Na2MnO3 (C2/m)

The starting structure is Materials Project mp-755874.

Method
VASP relaxed the atoms and the lattice in PBE+U, with PBE PAW potentials (O, Na_pv, Mn_pv), a 520 eV cutoff, Gaussian smearing of 0.05 eV, U = 3.9 eV on Mn d and 5×5×4 k-points along the computed cell's own vectors. r2SCAN was run once at that geometry, with no U, from the same starting spins. The spins are collinear and spin–orbit coupling is left out, so no moment has an orbital part. An atom's moment is the part within a sphere round it, so the atoms' moments needn't add up to the cell's. In a test, such moments on V to Ni lay typically 0.2 to 0.4 μB from measured ordered moments. In a test, a search of spin orders like the one below ended with antiparallel spins for three in four known antiferromagnets, and with parallel ones for seven in eight ferromagnets.

Computing times, on virtual CPUs of a shared server
Method | k-points | Work | Runs | Total CPU time
PBE+U (VASP) | 5×5×4 | 1 cell of 12 atoms, relaxed | 5 | 53 min
r2SCAN (VASP) | 5×5×4 | 1 cell of 12 atoms, fixed geometry | 1 | 12 min
A total includes any relaxation, mostly from another method's geometry, and further runs for band edges, spin states, other properties or references, whose cells and meshes can differ.

The PBE+U formation energy is against the pure elements, each relaxed by the same method but with no U on Mn. It includes the fitted corrections of Wang et al. (2021) that the Materials Project uses: −0.687 eV for each O and −1.668 eV for each Mn. In a test on known compounds, such values lay typically 0.05 eV per atom from measured enthalpies, and over 0.18 in one case of ten. It doesn't show whether the crystal is stable against other compounds.

Structure
The crystal is monoclinic (C2/m). Its 12-atom cell in extended XYZ format, in Å:
12
Lattice="2.6441 -4.5825 -0.0023 2.6441 4.5825 -0.0023 -1.8143 0 5.3933" pbc="T T T"
O 0.743 -1.727 1.619
O 2.731 1.727 3.77
O -0.253 0 3.78
O 0.743 1.727 1.619
O 2.731 -1.727 3.77
O 3.727 0 1.608
Na 0 0 0
Na 2.644 -1.448 -0.002
Na 2.644 1.448 -0.002
Na 1.737 0 2.694
Mn 1.737 -3.049 2.694
Mn 1.737 3.049 2.694

Spin moments in μB, in the same order of atoms:
PBE+U: −0.09 −0.09 −0.08 −0.09 −0.09 −0.08 0.00 0.00 0.00 0.00 3.24 3.24
r2SCAN: −0.01 −0.01 −0.01 −0.01 −0.01 −0.01 0.00 0.00 0.00 0.00 2.97 2.97

Results
Net spin moment of the 12-atom cell: PBE+U gives 6.00 μB, r2SCAN gives 5.99 μB
Formation energy: PBE+U gives −1.920 eV/atom
Volume: PBE+U gives 10.89 Å³ per atom

In PBE+U the state given has parallel spins, and a gap at the computed k-points. Its spins started with sizes of 5 μB on Mn. The crystal was first relaxed from a start with parallel spins, and two other patterns of signs were then tried at that geometry. The first state is the one given. The nearest other had antiparallel spins that cancel, and lay within 1 meV per atom of Mn of it, above or below. So small a difference leaves the true order open. The relaxation kept the symmetry of the atoms and their starting spins. Any distortions of under 0.02 Å were then averaged out.